Relaxed structures: SrAl2ZrO6

In SrAl2ZrO6 at 5 GPa, every Sr atom was replaced by Mg, Ca or Pb. Each began in the structure of SrAl2ZrO6, and the atoms and the lattice relaxed at 5 GPa within its symmetry.

MgAl2ZrO6 (I-42m), at 5 GPa, relaxed in PBEsol (Quantum ESPRESSO):
{"group": "I-42m", "cell": {"a": 5.065, "c": 7.163}, "sites": [["Al", "4d", 0, 0.5, 0.25], ["Mg", "2b", 0, 0, 0.5], ["O", "4c", 0, 0.5, 0], ["O", "8i", 0.173, 0.173, 0.7585], ["Zr", "2a", 0, 0, 0]]}

CaAl2ZrO6 (I-42m), at 5 GPa, relaxed in PBEsol (Quantum ESPRESSO):
{"group": "I-42m", "cell": {"a": 5.091, "c": 7.352}, "sites": [["Al", "4d", 0, 0.5, 0.25], ["Ca", "2b", 0, 0, 0.5], ["O", "4c", 0, 0.5, 0], ["O", "8i", 0.1804, 0.1804, 0.7735], ["Zr", "2a", 0, 0, 0]]}

PbAl2ZrO6 (I-42m), at 5 GPa, relaxed in PBEsol (Quantum ESPRESSO):
{"group": "I-42m", "cell": {"a": 5.167, "c": 7.545}, "sites": [["Al", "4d", 0, 0.5, 0.25], ["O", "4c", 0, 0.5, 0], ["O", "8i", 0.1832, 0.1832, 0.7833], ["Pb", "2b", 0, 0, 0.5], ["Zr", "2a", 0, 0, 0]]}
